Relaxed structures from a DFT study of C on Si's site in SiO2 (P3221)

They can include metastable forms and reference structures, such as a clean host or a free molecule. Learned potentials proposed many of the starting structures, and made any amorphous part.

A periodic cell (CO108Si53, charge -1, atomic moments summing to 0.7 μB), relaxed in r2SCAN:
162
Lattice="7.3794 -4.2605 -10.8317 0 8.521 -10.8317 7.3794 4.2605 10.8317" pbc="T T T"
O 8.796 5.175 -17.425
O 5.655 3.626 -16.881
Si 8.691 6.324 -16.273
Si 6.133 2.23 -16.229
O 10.11 6.638 -15.579
O 7.537 2.446 -15.488
O 7.644 5.886 -15.106
Si 8.637 1.97 -14.419
Si 6.205 6.222 -14.449
Si 11.163 6.2 -14.44
O 8.191 0.573 -13.756
O 10.674 4.821 -13.759
O 5.583 4.903 -13.766
O 8.757 3.096 -13.264
O 11.244 7.34 -13.295
O 6.321 7.351 -13.302
Si 7.209 -0.043 -12.627
Si 9.694 4.234 -12.616
Si 4.707 4.253 -12.568
O 6.272 1.122 -12.011
O 8.758 5.403 -12.016
O 3.753 5.323 -11.842
O 3.28 7.846 -11.598
O 5.721 3.627 -11.471
O 8.172 7.902 -11.489
O 8.099 -0.66 -11.446
O 10.594 3.63 -11.419
O 13.077 7.923 -11.443
Si 6.232 2.236 -10.84
Si 11.135 2.24 -10.802
Si 8.694 6.52 -10.847
Si 3.737 6.558 -10.765
Si 13.664 6.595 -10.738
O 7.698 2.452 -10.202
O 5.252 6.735 -10.237
O 10.162 6.748 -10.215
O 5.235 1.751 -9.662
O 7.702 6.015 -9.676
O 7.72 -2.507 -9.642
O 10.155 1.75 -9.617
O 12.619 6.042 -9.628
O 2.753 6.141 -9.553
Si 6.245 -2.305 -9.057
Si 6.226 6.25 -9.054
Si 3.766 1.984 -9.039
Si 8.68 1.969 -9.009
Si 11.141 6.256 -9.025
Si 1.33 6.434 -8.859
O 3.224 8.922 -8.819
O 8.119 9.161 -8.472
O 8.158 0.591 -8.365
O 5.71 4.863 -8.41
O 10.604 4.873 -8.393
O 13.071 9.106 -8.399
O 6.237 -1.16 -7.911
O 3.814 3.126 -7.896
O 8.721 3.115 -7.865
O 6.299 7.353 -7.883
O 11.17 7.377 -7.859
O 1.262 7.378 -7.544
Si 7.211 8.535 -7.289
Si 7.24 -0.099 -7.23
Si 4.778 4.245 -7.244
Si 9.686 4.238 -7.221
Si 12.125 8.517 -7.23
O 11.153 1.042 -6.608
O 3.873 5.389 -6.565
O 13.611 5.375 -6.559
O 6.283 9.657 -6.618
O 11.203 9.677 -6.595
O 6.35 1.032 -6.504
O 8.783 5.384 -6.535
C 1.775 8.122 -6.533
O 8.183 -0.848 -6.158
O 3.088 7.909 -6.183
O 3.214 -0.618 -6.057
O 5.731 3.573 -6.125
O 10.644 3.577 -6.103
O 0.771 3.655 -6.074
O 8.188 7.93 -6.15
Si 11.151 2.183 -5.467
Si 3.675 6.562 -5.475
Si 3.759 -1.995 -5.421
Si 6.25 2.221 -5.421
Si 1.306 2.273 -5.445
Si 8.637 6.561 -5.434
O 5.226 -1.763 -4.792
O 12.618 2.411 -4.837
O 2.779 2.513 -4.834
O 7.701 2.496 -4.77
O 5.089 6.933 -4.786
O 10.038 6.835 -4.693
O 10.162 1.737 -4.266
O 5.228 1.771 -4.255
O 2.67 6.022 -4.329
O 12.468 5.99 -4.278
O 7.544 6.11 -4.334
O 5.238 10.243 -4.264
O 10.148 10.291 -4.244
Si 6.111 6.391 -3.653
Si 3.756 2.017 -3.642
Si 8.703 1.953 -3.622
Si 13.611 1.968 -3.641
Si 11.051 6.265 -3.575
Si 8.676 10.531 -3.625
O 3.211 0.641 -3.016
O 8.186 0.551 -3.024
O 13.11 0.59 -2.968
O 10.516 4.865 -2.989
O 5.584 5 -3.038
O 8.183 9.15 -2.955
O 3.816 3.147 -2.492
O 13.641 3.113 -2.499
O 6.239 7.483 -2.464
O 8.706 11.681 -2.493
O 8.753 3.032 -2.421
O 11.176 7.339 -2.376
Si 2.301 0.009 -1.833
Si 7.242 -0.011 -1.834
Si 12.161 -0.025 -1.813
Si 9.655 4.209 -1.794
Si 4.741 4.297 -1.847
Si 7.247 8.55 -1.782
O 11.192 1.116 -1.205
O 6.337 1.171 -1.228
O 1.399 1.143 -1.141
O 8.7 5.323 -1.134
O 3.793 5.401 -1.15
O 6.427 9.73 -1.059
O 5.768 3.686 -0.768
O 10.652 3.625 -0.665
O 8.159 7.834 -0.664
Si 6.255 2.309 -0.067
Si 11.161 2.23 -0.031
Si 1.366 2.261 0.039
Si 8.666 6.465 0.006
O 7.742 2.552 0.543
O 12.633 2.432 0.584
O 2.82 2.633 0.592
O 5.231 6.738 0.635
O 10.14 6.702 0.617
O 7.681 11.21 0.818
O 10.161 1.755 1.148
O 5.288 1.864 1.108
O 7.68 5.986 1.19
Si 3.75 1.822 1.727
Si 8.681 2.019 1.743
Si 6.213 6.23 1.819
O 5.656 4.859 2.446
O 10.639 4.866 2.452
O 8.143 9.243 2.474
O 8.747 3.117 2.931
O 6.306 7.385 2.945
O 3.849 2.952 2.957
Si 4.712 4.147 3.563
Si 9.674 4.255 3.595
Si 7.216 8.549 3.596
O 8.741 5.411 4.222
O 5.683 3.624 4.763
Si 6.215 2.24 5.384
O 7.684 2.465 6.016
O 7.707 6.023 6.57

A periodic cell (CO48Si23, charge -2), relaxed in r2SCAN:
72
Lattice="-4.9196 -8.521 0 -9.8392 0 0 0 0 -10.8317" pbc="T T T"
Si -6.089 -2.21 -10.823
Si -3.646 -6.281 -10.741
O -4.603 -1.907 -10.271
O -7.297 -5.923 -10.096
O -9.487 -1.806 -10.118
O -12.085 -6.229 -9.954
O -2.118 -2.581 -9.754
O -9.646 -6.974 -9.705
O -4.786 -6.366 -9.624
O -7.049 -2.659 -9.609
Si -3.559 -2.272 -9.089
Si -11.017 -6.764 -8.855
Si -6.223 -6.222 -8.937
Si -8.45 -2.233 -8.924
O -4.056 -3.57 -8.289
O -6.539 -7.644 -8.24
O -9.067 -3.567 -8.249
O -11.365 -8.183 -8.129
O -3.455 -0.998 -8.105
O -6.238 -5.011 -7.878
O -8.276 -1.028 -7.863
O -10.805 -5.541 -7.811
Si -7.527 -8.453 -7.255
Si -9.98 -4.32 -7.153
Si -5.145 -4.029 -7.142
C -7.356 -0.206 -7.148
O -13.092 -7.63 -6.728
O -8.515 -7.389 -6.559
O -11.01 -3.231 -6.554
O -5.886 -2.713 -6.59
O -4.273 -5.109 -6.236
O -1.725 -0.69 -6.143
O -9.023 -4.891 -5.986
Si -13.379 -6.448 -5.618
Si -6.214 -1.23 -5.51
Si -8.49 -6.286 -5.359
Si -1.266 -2.066 -5.433
O -11.21 -8.222 -4.861
O -4.64 -1.528 -4.871
O -6.967 -6.094 -4.847
O -12.062 -5.954 -4.84
O -9.697 -1.805 -4.734
O -4.575 -7.041 -4.479
O -7.172 -2.147 -4.481
O -2.305 -2.516 -4.305
O -9.372 -6.741 -4.118
Si -11.02 -6.819 -3.846
Si -5.956 -6.689 -3.733
Si -8.542 -2.173 -3.668
Si -3.769 -2.171 -3.716
O -4.334 -3.556 -3.094
O -6.576 -8.019 -3.05
O -8.86 -3.596 -2.948
O -10.892 -5.34 -2.805
O -11.538 -7.658 -2.515
O -5.784 -5.622 -2.523
O -8.544 -1.045 -2.496
O -3.568 -1.179 -2.436
Si -9.982 -4.34 -2.002
Si -4.984 -4.376 -1.883
Si -2.561 -0.078 -1.836
Si -7.607 -0.028 -1.667
O -10.813 -3.141 -1.251
O -8.361 -7.462 -1.127
O -6.006 -3.411 -1.075
O -13.548 -7.597 -0.838
O -3.886 -4.957 -0.825
O -9.223 -5.043 -0.732
O -1.593 -0.693 -0.691
O -6.694 -0.872 -0.628
Si -8.661 -6.352 -0.005
Si -10.895 -2.077 -0.047

A periodic cell (CO108Si53, charge -2), relaxed in r2SCAN:
162
Lattice="7.3794 -4.2605 -10.8317 0 8.521 -10.8317 7.3794 4.2605 10.8317" pbc="T T T"
O 9.049 5.103 -17.464
Si 8.804 6.258 -16.35
Si 6.099 2.29 -16.218
O 7.467 2.609 -15.473
O 7.678 5.785 -15.25
Si 11.191 5.861 -14.647
Si 6.273 6.163 -14.574
Si 8.656 2.144 -14.483
O 5.642 4.831 -13.912
O 8.249 0.712 -13.793
O 11.277 7.275 -13.494
O 6.371 7.277 -13.396
O 10.759 4.939 -13.346
O 8.737 3.177 -13.244
Si 4.798 4.248 -12.669
Si 7.356 0.038 -12.62
Si 9.64 4.263 -12.47
O 3.892 5.396 -11.995
O 6.384 1.116 -11.895
O 8.587 5.343 -11.878
O 5.808 3.655 -11.557
O 8.174 7.916 -11.552
O 8.311 -0.619 -11.474
O 3.332 7.923 -11.532
O 13 7.905 -11.47
O 10.405 3.562 -11.222
Si 3.799 6.537 -10.854
Si 8.681 -2.025 -10.752
Si 6.274 2.308 -10.805
Si 8.659 6.557 -10.828
Si 13.614 6.593 -10.779
Si 11.064 2.199 -10.708
O 10.161 6.745 -10.268
O 5.249 6.778 -10.2
O 7.72 2.519 -10.122
O 7.557 -2.458 -9.686
O 2.737 6.061 -9.745
O 5.208 1.963 -9.638
O 12.606 6.043 -9.623
O 7.714 6.199 -9.566
O 10.142 1.631 -9.504
Si 6.096 -2.25 -9.063
Si 11.115 6.269 -9.057
Si 3.751 2.219 -8.981
Si 1.366 6.407 -8.966
Si 6.222 6.365 -8.976
Si 8.67 1.97 -8.934
O 10.572 4.907 -8.382
O 13 9.16 -8.36
O 8.081 0.606 -8.327
O 3.32 0.834 -8.267
O 5.756 4.985 -8.304
O 8.191 9.193 -8.333
O 3.386 8.896 -8.099
O 6.1 -1.071 -7.954
O 3.72 3.432 -7.918
O 11.1 7.411 -7.907
O 6.224 7.531 -7.866
O 8.752 3.107 -7.79
O 1.568 7.499 -7.81
Si 7.154 -0.096 -7.202
Si 9.679 4.283 -7.189
Si 4.652 4.561 -7.17
Si 12.025 8.54 -7.232
Si 7.208 8.606 -7.195
C 2.497 8.299 -7.097
O 3.835 5.851 -6.692
O 13.647 5.455 -6.56
O 11.087 9.697 -6.609
O 6.34 9.807 -6.583
O 6.306 1.08 -6.47
O 11.182 1.125 -6.511
O 8.745 5.412 -6.52
O 8.112 -0.962 -6.244
O 3.211 -0.59 -6.059
O 0.759 3.673 -6.086
O 5.512 3.674 -6.076
O 10.665 3.667 -6.065
O 8.109 7.925 -6.043
O 12.903 7.907 -6.039
Si 1.268 2.284 -5.454
Si 3.613 7.248 -5.544
Si 3.756 -1.973 -5.432
Si 6.139 2.329 -5.444
Si 11.119 2.277 -5.376
Si 8.592 6.544 -5.373
O 5.263 -1.788 -4.884
O 5.161 6.813 -4.893
O 3.663 8.767 -4.879
O 2.745 2.503 -4.848
O 7.601 2.632 -4.819
O 10.098 -1.761 -4.722
O 12.555 2.51 -4.684
O 10.029 6.83 -4.694
O 2.602 6.361 -4.526
O 10.042 1.852 -4.254
O 12.455 5.962 -4.286
O 5.19 1.819 -4.23
O 7.569 6.043 -4.238
O 10.215 10.322 -4.194
O 5.438 10.328 -4.128
Si 6.068 6.36 -3.678
Si 13.617 2.011 -3.563
Si 3.71 2.05 -3.64
Si 8.568 2.072 -3.649
Si 11.046 6.261 -3.582
Si 8.727 10.545 -3.598
O 3.185 0.666 -2.996
O 8.019 0.691 -3.041
O 10.496 4.878 -2.973
O 8.171 9.164 -2.98
O 13.16 0.627 -2.915
O 5.585 4.991 -2.926
O 3.721 3.181 -2.49
O 6.213 7.479 -2.495
O 8.598 3.151 -2.448
O 13.78 3.161 -2.434
O 11.208 7.338 -2.388
O 8.769 11.635 -2.406
Si 12.099 -0.134 -1.928
Si 7.186 -0.037 -1.868
Si 2.321 0.017 -1.797
Si 9.588 4.24 -1.802
Si 4.686 4.279 -1.798
Si 7.199 8.558 -1.828
O 11.14 1.052 -1.31
O 6.185 1.015 -1.147
O 1.395 1.125 -1.093
O 3.752 5.375 -1.069
O 8.706 5.377 -1.095
O 6.381 9.719 -1.084
O 5.581 3.526 -0.672
O 10.551 3.558 -0.709
O 8.125 7.878 -0.686
Si 11.068 2.14 -0.135
Si 6.097 2.151 0.011
Si 8.646 6.537 0.02
O 7.563 2.445 0.634
O 12.494 2.415 0.56
O 10.101 6.813 0.649
O 5.172 6.733 0.686
O 7.655 11.185 0.764
O 2.681 2.317 0.9
O 10.052 1.648 1.022
O 5.136 1.641 1.209
O 7.65 6.046 1.197
Si 8.66 2.007 1.74
Si 6.195 6.28 1.851
Si 3.735 1.8 2.031
O 5.674 4.912 2.527
O 8.162 9.282 2.48
O 8.861 3.216 2.796
O 6.289 7.462 2.947
O 3.899 3.021 3.094
Si 9.71 4.335 3.585
Si 7.223 8.608 3.6
Si 4.764 4.242 3.696
O 8.687 5.407 4.228
O 5.749 3.725 4.865
Si 6.301 2.336 5.484
O 7.819 2.567 6.015
O 7.671 6.054 6.558

A periodic cell (CO108Si53, charge -2), relaxed in r2SCAN:
162
Lattice="7.3794 -4.2605 -10.8317 0 8.521 -10.8317 7.3794 4.2605 10.8317" pbc="T T T"
O 8.798 5 -17.658
O 5.614 3.626 -16.87
Si 8.727 6.083 -16.449
O 10.115 6.404 -15.66
O 7.365 2.519 -15.323
O 7.628 5.696 -15.285
Si 6.255 6.106 -14.529
Si 11.176 6.152 -14.468
Si 8.595 2.033 -14.437
O 8.278 0.595 -13.753
O 5.578 4.855 -13.763
O 10.735 4.832 -13.658
O 6.447 7.237 -13.383
O 11.291 7.38 -13.416
O 8.789 3.099 -13.228
Si 7.26 0.01 -12.645
Si 9.723 4.219 -12.561
Si 4.701 4.252 -12.538
O 6.339 1.194 -12.041
O 8.765 5.381 -11.976
O 3.738 5.329 -11.819
O 3.225 7.861 -11.483
O 8.178 7.873 -11.474
O 8.1 -0.627 -11.423
O 5.721 3.661 -11.419
O 13.099 7.876 -11.425
O 10.592 3.609 -11.348
Si 8.649 -2.001 -10.782
Si 6.25 2.258 -10.828
Si 8.697 6.499 -10.811
Si 11.152 2.262 -10.659
Si 3.68 6.52 -10.696
Si 13.762 6.646 -10.555
O 5.217 6.736 -10.202
O 10.158 6.734 -10.183
O 7.699 2.463 -10.144
O 5.24 1.702 -9.693
O 0.28 7.211 -9.732
O 7.638 -2.524 -9.643
O 7.683 6.019 -9.648
O 12.609 6.085 -9.552
O 10.153 1.803 -9.471
O 2.751 6.206 -9.438
Si 3.773 1.94 -9.058
Si 6.171 -2.315 -9.03
Si 6.205 6.241 -9.031
Si 11.128 6.252 -8.975
Si 8.654 2.004 -8.919
Si 1.324 6.476 -8.583
O 5.717 4.846 -8.39
O 3.115 9.069 -8.433
O 8.138 9.097 -8.435
O 12.975 9.115 -8.377
O 8.131 0.617 -8.291
O 10.54 4.883 -8.347
O 6.209 -1.161 -7.9
O 3.845 3.073 -7.912
O 6.258 7.361 -7.865
O 8.652 3.154 -7.778
O 11.09 7.373 -7.81
C 2.289 8.308 -7.545
Si 7.184 8.531 -7.263
Si 7.255 -0.166 -7.179
Si 4.795 4.185 -7.235
Si 12.063 8.499 -7.194
Si 9.637 4.278 -7.15
O 1.032 6.098 -7.004
O 6.285 9.729 -6.669
O 11.125 9.654 -6.568
O 11.132 1.093 -6.539
O 3.916 5.294 -6.508
O 13.521 5.303 -6.5
O 3.215 7.882 -6.523
O 8.739 5.421 -6.448
O 6.383 0.9 -6.342
O 8.242 -1.005 -6.227
O 5.767 3.47 -6.162
O 0.947 3.713 -6.176
O 3.217 -0.629 -6.055
O 8.104 7.952 -6.075
O 10.588 3.615 -6.03
Si 3.592 6.601 -5.622
Si 1.327 2.324 -5.523
Si 3.746 -2.007 -5.407
Si 6.265 2.172 -5.361
Si 11.137 2.239 -5.4
Si 13.457 6.46 -5.402
Si 8.537 6.586 -5.342
O 2.809 2.435 -4.858
O 5.231 -1.82 -4.807
O 12.597 2.435 -4.77
O 4.965 6.984 -4.79
O 7.714 2.498 -4.731
O 9.902 6.891 -4.558
O 2.57 6.194 -4.443
O 12.338 5.996 -4.318
O 7.401 6.147 -4.288
O 5.263 10.194 -4.281
O 5.248 1.815 -4.159
O 10.165 1.758 -4.199
O 10.148 10.314 -4.205
Si 3.74 2.033 -3.614
Si 8.701 1.954 -3.576
Si 13.653 2.004 -3.631
Si 5.966 6.495 -3.618
Si 8.669 10.56 -3.609
Si 10.989 6.28 -3.532
O 8.184 0.55 -2.992
O 8.127 9.201 -2.954
O 13.207 0.621 -2.918
O 3.253 0.657 -2.926
O 10.451 4.874 -2.949
O 5.469 5.116 -2.93
O 3.724 3.202 -2.492
O 13.69 3.158 -2.492
O 6.139 7.62 -2.452
O 8.715 11.709 -2.475
O 8.712 3.01 -2.361
O 11.178 7.318 -2.308
Si 7.251 -0.089 -1.842
Si 12.226 -0.055 -1.815
Si 2.304 0.015 -1.784
Si 9.619 4.192 -1.753
Si 4.674 4.304 -1.785
Si 7.244 8.587 -1.741
O 6.266 1.019 -1.196
O 11.223 1.072 -1.216
O 1.383 1.165 -1.131
O 8.652 5.241 -1.038
O 3.781 5.344 -0.938
O 6.599 9.767 -0.869
O 5.683 3.541 -0.774
O 8.216 7.751 -0.792
O 10.655 3.59 -0.672
Si 6.154 2.172 -0.056
Si 11.134 2.186 -0.05
Si 8.658 6.459 0.032
O 7.599 2.445 0.623
O 12.577 2.428 0.61
O 10.156 6.672 0.601
O 2.704 2.551 0.715
O 5.232 6.818 0.764
O 5.121 1.691 1.09
O 10.088 1.704 1.084
O 7.676 6.031 1.222
Si 3.696 1.933 1.847
Si 8.646 1.965 1.756
Si 6.276 6.398 1.958
O 7.957 9.145 1.963
O 10.646 4.819 2.434
O 5.702 4.978 2.541
O 8.759 3.081 2.922
O 3.896 3.074 2.981
O 6.44 7.487 3.084
Si 7.45 8.86 3.528
Si 9.675 4.236 3.59
Si 4.76 4.271 3.632
O 8.741 5.387 4.206
O 5.667 3.661 4.832
Si 6.225 2.259 5.391
O 7.695 2.498 6.013
O 7.718 6.1 6.513

A periodic cell (CO48Si23), relaxed in HSE06:
72
Lattice="-4.9196 -8.521 0 -9.8392 0 0 0 0 -10.8317" pbc="T T T"
Si -8.654 -6.332 -10.814
Si -3.643 -6.286 -10.814
Si -10.927 -1.908 -10.764
O -4.584 -1.844 -10.232
O -7.232 -6.019 -10.141
O -12.098 -6.098 -10.022
O -9.516 -1.584 -10.038
O -9.66 -6.928 -9.693
O -4.753 -6.743 -9.748
O -2.108 -2.457 -9.64
O -7.066 -2.439 -9.634
Si -6.167 -6.493 -9.037
Si -3.589 -2.273 -9.037
Si -11.045 -6.615 -8.919
Si -8.46 -2.091 -8.915
O -6.642 -7.87 -8.356
O -4.071 -3.668 -8.393
O -9.03 -3.445 -8.253
O -11.534 -8.01 -8.221
O -10.806 -5.421 -7.864
O -6.057 -5.337 -7.919
O -3.589 -1.135 -7.889
O -8.254 -0.981 -7.734
Si -5.032 -4.289 -7.255
Si -9.952 -4.231 -7.189
C -7.429 0 -7.222
Si -2.662 0.001 -7.221
O -13.172 -7.535 -6.713
O -8.513 -7.388 -6.553
O -5.882 -3.096 -6.581
O -10.975 -3.179 -6.528
O -4.116 -5.078 -6.188
O -6.622 -0.514 -6.219
O -1.721 -0.647 -6.085
O -8.997 -4.855 -6.048
Si -13.381 -6.431 -5.527
Si -6.124 -1.907 -5.523
Si -8.512 -6.25 -5.405
Si -1.245 -2.026 -5.407
O -11.987 -6.084 -4.808
O -7.029 -6.068 -4.806
O -9.669 -1.782 -4.696
O -4.74 -1.593 -4.749
O -4.597 -6.939 -4.405
O -7.176 -2.429 -4.42
O -2.31 -2.5 -4.303
O -9.504 -6.678 -4.209
Si -6.008 -6.613 -3.68
Si -10.98 -6.458 -3.606
Si -8.56 -2.238 -3.628
Si -3.732 -2.187 -3.628
O -6.583 -7.953 -2.993
O -4.267 -3.57 -3.01
O -11.452 -7.83 -2.914
O -8.968 -3.623 -2.905
O -5.881 -5.511 -2.506
O -10.973 -5.261 -2.517
O -8.414 -1.103 -2.496
O -3.557 -1.136 -2.422
Si -7.52 -8.52 -1.805
Si -5.061 -4.308 -1.822
Si -9.982 -4.212 -1.79
Si -7.473 0 -1.805
O -8.476 -7.382 -1.189
O -13.337 -7.419 -1.117
O -6.051 -3.255 -1.098
O -10.799 -3.004 -1.111
O -4.053 -4.901 -0.704
O -6.536 -0.689 -0.692
O -9.195 -4.951 -0.599
O -1.667 -0.567 -0.614
Si -6.059 -2.062 -0.004

A periodic cell (CO48Si23, charge -1, net moment 1 μB), relaxed in HSE06:
72
Lattice="-4.9196 -8.521 0 -9.8392 0 0 0 0 -10.8317" pbc="T T T"
Si -13.331 -6.215 -10.818
Si -10.915 -1.903 -10.76
Si -6.131 -2.022 -10.731
O -7.007 -6.079 -10.26
O -11.867 -5.873 -10.276
O -4.627 -1.794 -10.207
O -9.54 -1.555 -9.995
O -9.451 -6.793 -9.674
O -4.54 -6.623 -9.655
O -2.147 -2.433 -9.684
O -7.111 -2.384 -9.507
Si -11.002 -6.697 -9.104
Si -6.019 -6.481 -9.058
Si -3.607 -2.222 -9.044
O -11.615 -8.065 -8.791
Si -8.541 -2.091 -8.826
O -4.073 -3.607 -8.37
O -6.512 -7.846 -8.346
O -9.117 -3.532 -8.35
O -10.844 -5.537 -7.917
O -6.044 -5.306 -7.945
O -3.535 -1.075 -7.919
O -8.588 -1.139 -7.516
Si -10.021 -4.334 -7.277
Si -5.005 -4.292 -7.253
Si -7.492 -8.503 -7.243
O -13.298 -7.626 -6.551
O -11.033 -3.274 -6.576
O -8.4 -7.385 -6.536
O -5.843 -3.155 -6.487
C -8.034 -0.405 -6.522
O -4.075 -5.109 -6.225
O -6.72 -0.639 -6.231
O -9.03 -4.875 -6.104
O -1.685 -0.714 -6.112
Si -13.401 -6.422 -5.461
Si -1.305 -2.132 -5.451
Si -6.148 -1.955 -5.465
Si -8.506 -6.23 -5.422
O -11.989 -6.066 -4.776
O -7.048 -5.984 -4.772
O -9.772 -1.932 -4.657
O -4.793 -1.539 -4.696
O -2.426 -2.586 -4.383
O -7.209 -2.478 -4.38
O -4.603 -6.794 -4.279
O -9.506 -6.691 -4.24
Si -10.963 -6.455 -3.595
Si -6.052 -6.531 -3.625
Si -8.599 -2.246 -3.618
Si -3.779 -2.192 -3.617
O -6.586 -7.928 -3.028
O -4.409 -3.517 -2.969
O -11.456 -7.818 -2.904
O -8.918 -3.621 -2.856
O -8.485 -1.027 -2.571
O -10.904 -5.269 -2.495
O -5.994 -5.465 -2.418
O -3.494 -1.152 -2.427
Si -12.43 -8.506 -1.814
Si -7.485 -8.511 -1.821
Si -5.135 -4.279 -1.741
Si -9.919 -4.226 -1.748
O -8.432 -7.367 -1.218
O -13.339 -7.401 -1.095
O -10.75 -3.021 -1.081
O -6.106 -3.286 -0.93
O -6.588 -0.758 -0.765
O -4.036 -4.881 -0.738
O -1.615 -0.565 -0.652
O -9.023 -4.911 -0.619
Si -8.497 -6.298 -0.002

A periodic cell (CO48Si23, charge -2), relaxed in HSE06:
72
Lattice="-4.9196 -8.521 0 -9.8392 0 0 0 0 -10.8317" pbc="T T T"
Si -3.636 -6.292 -10.755
O -4.573 -1.922 -10.266
O -9.485 -1.791 -10.098
O -7.381 -5.935 -10.025
O -12.131 -6.185 -9.889
O -9.714 -7.022 -9.777
O -2.096 -2.619 -9.779
O -4.847 -6.316 -9.72
O -7.04 -2.587 -9.627
Si -3.515 -2.262 -9.097
Si -11.023 -6.755 -8.862
Si -6.228 -6.178 -8.938
Si -8.432 -2.198 -8.919
O -6.46 -7.58 -8.178
O -9.018 -3.545 -8.248
O -3.992 -3.525 -8.242
O -3.367 -0.948 -8.18
O -11.358 -8.167 -8.124
O -6.2 -4.938 -7.921
O -10.724 -5.547 -7.832
O -8.266 -1.004 -7.849
Si -7.465 -8.441 -7.267
Si -9.919 -4.322 -7.165
C -7.349 -0.169 -7.152
Si -5.116 -3.989 -7.138
O -13.082 -7.582 -6.755
O -8.486 -7.426 -6.552
O -10.958 -3.258 -6.551
O -5.846 -2.672 -6.593
O -4.287 -5.094 -6.229
O -1.687 -0.724 -6.176
O -8.965 -4.911 -6.012
Si -13.381 -6.431 -5.623
Si -6.255 -1.201 -5.507
Si -8.486 -6.312 -5.367
Si -1.285 -2.1 -5.441
O -11.31 -8.224 -4.808
O -6.981 -6.115 -4.821
O -12.077 -5.92 -4.849
O -4.708 -1.469 -4.821
O -9.773 -1.833 -4.651
O -7.234 -2.161 -4.559
O -4.581 -7.035 -4.505
O -2.397 -2.549 -4.392
O -9.408 -6.769 -4.166
Si -11.049 -6.798 -3.867
Si -5.946 -6.697 -3.733
Si -8.546 -2.161 -3.666
Si -3.804 -2.151 -3.721
O -4.379 -3.523 -3.087
O -6.538 -8.029 -3.037
O -10.843 -5.279 -2.887
O -8.79 -3.575 -2.912
O -11.552 -7.541 -2.478
O -5.764 -5.632 -2.531
O -8.499 -0.999 -2.538
O -3.516 -1.192 -2.438
Si -9.947 -4.329 -2.024
Si -4.957 -4.399 -1.885
Si -2.524 -0.088 -1.831
Si -7.554 -0.021 -1.682
O -10.764 -3.128 -1.263
O -8.322 -7.465 -1.135
O -5.964 -3.49 -1.006
O -3.812 -5.011 -0.906
O -13.479 -7.665 -0.759
O -9.237 -5.077 -0.757
O -6.586 -0.917 -0.748
O -1.577 -0.699 -0.673
Si -8.686 -6.377 -0.016
Si -6.048 -2.224 -0.005
Si -10.871 -2.086 -0.048

A periodic cell (CO48Si23, charge +1, net moment 1 μB), relaxed in HSE06:
72
Lattice="-4.9196 -8.521 0 -9.8392 0 0 0 0 -10.8317" pbc="T T T"
Si -8.653 -6.351 -10.818
Si -1.15 -1.977 -10.827
O -9.523 -1.711 -10.185
O -4.571 -1.742 -10.23
O -7.243 -6.101 -10.087
O -12.147 -5.972 -10.121
O -9.722 -6.923 -9.721
O -4.721 -6.878 -9.708
O -2.128 -2.47 -9.642
O -7.024 -2.347 -9.606
Si -6.153 -6.597 -9.013
Si -11.078 -6.425 -9.035
Si -3.607 -2.259 -9.041
Si -8.486 -2.09 -9.035
O -4.164 -3.654 -8.46
O -6.591 -7.975 -8.311
O -11.791 -7.77 -8.279
O -8.956 -3.337 -8.164
O -10.8 -5.281 -7.966
O -8.468 -0.752 -7.978
O -6.003 -5.446 -7.896
O -3.575 -1.188 -7.832
C -12.834 -8.177 -7.657
Si -5.038 -4.319 -7.286
Si -9.929 -4.172 -7.174
Si -2.636 -0.061 -7.166
O -13.384 -7.529 -6.703
O -8.503 -7.419 -6.579
O -10.959 -3.152 -6.494
O -5.94 -3.23 -6.525
O -4.013 -4.999 -6.232
O -9.022 -4.896 -6.067
O -1.72 -0.665 -5.98
O -6.473 -0.682 -5.925
Si -13.394 -6.333 -5.498
Si -8.511 -6.284 -5.43
Si -5.964 -2.144 -5.345
Si -10.975 -2.024 -5.339
O -11.931 -6.161 -4.897
O -7.029 -6.065 -4.846
O -4.494 -1.927 -4.758
O -9.485 -1.79 -4.771
O -4.589 -6.812 -4.372
O -9.48 -6.747 -4.229
O -7.043 -2.516 -4.219
O -2.047 -2.543 -4.119
Si -6.034 -6.535 -3.671
Si -10.958 -6.525 -3.644
Si -8.507 -2.267 -3.576
Si -3.523 -2.31 -3.531
O -11.481 -7.881 -2.964
O -6.548 -7.886 -2.965
O -9.003 -3.637 -2.893
O -4.059 -3.658 -2.849
O -5.971 -5.378 -2.549
O -10.96 -5.342 -2.546
O -8.431 -1.12 -2.45
O -3.52 -1.125 -2.448
Si -12.423 -8.494 -1.814
Si -7.498 -8.508 -1.817
Si -10.014 -4.266 -1.803
Si -5.108 -4.254 -1.788
O -13.372 -7.353 -1.187
O -8.478 -7.399 -1.186
O -10.916 -3.107 -1.14
O -6.051 -3.106 -1.149
O -9.192 -4.962 -0.593
O -4.288 -4.909 -0.569
O -6.575 -0.575 -0.639
O -1.657 -0.597 -0.64
Si -3.722 -6.288 0
Si -6.041 -1.955 -0.013
